Relaxed structures: Y5HfZn6

In Y5HfZn6, every Hf atom was replaced by Sc, Ti, Zr or Nb. Each began in the structure of Y5HfZn6, and the atoms and the lattice relaxed within its symmetry.

Y5HfZn6 (Immm), relaxed in PBEsol:
{"group": "Immm", "cell": {"a": 4.918, "b": 6.892, "c": 14.801}, "sites": [["Hf", "2d", 0, 0.5, 0], ["Y", "2a", 0, 0, 0], ["Y", "4i", 0, 0, 0.3247], ["Y", "4j", 0, 0.5, 0.3379], ["Zn", "4h", 0, 0.2167, 0.5], ["Zn", "8l", 0, 0.2688, 0.1582]]}

Y5ScZn6 (Immm), relaxed in PBEsol:
{"group": "Immm", "cell": {"a": 4.922, "b": 6.957, "c": 14.832}, "sites": [["Sc", "2d", 0, 0.5, 0], ["Y", "2a", 0, 0, 0], ["Y", "4i", 0, 0, 0.3297], ["Y", "4j", 0, 0.5, 0.3354], ["Zn", "4h", 0, 0.2275, 0.5], ["Zn", "8l", 0, 0.2622, 0.1605]]}

Y5TiZn6 (Immm), relaxed in PBEsol:
{"group": "Immm", "cell": {"a": 4.885, "b": 6.833, "c": 14.713}, "sites": [["Ti", "2d", 0, 0.5, 0], ["Y", "2a", 0, 0, 0], ["Y", "4i", 0, 0, 0.3217], ["Y", "4j", 0, 0.5, 0.3391], ["Zn", "4h", 0, 0.2064, 0.5], ["Zn", "8l", 0, 0.2774, 0.1537]]}

Y5ZrZn6 (Immm), relaxed in PBEsol:
{"group": "Immm", "cell": {"a": 4.931, "b": 6.893, "c": 14.838}, "sites": [["Y", "2a", 0, 0, 0], ["Y", "4i", 0, 0, 0.3253], ["Y", "4j", 0, 0.5, 0.3381], ["Zn", "4h", 0, 0.2201, 0.5], ["Zn", "8l", 0, 0.2664, 0.1599], ["Zr", "2d", 0, 0.5, 0]]}

Y5NbZn6 (Immm), relaxed in PBEsol:
{"group": "Immm", "cell": {"a": 4.919, "b": 6.759, "c": 14.74}, "sites": [["Nb", "2d", 0, 0.5, 0], ["Y", "2a", 0, 0, 0], ["Y", "4i", 0, 0, 0.3206], ["Y", "4j", 0, 0.5, 0.3407], ["Zn", "4h", 0, 0.2057, 0.5], ["Zn", "8l", 0, 0.276, 0.1564]]}
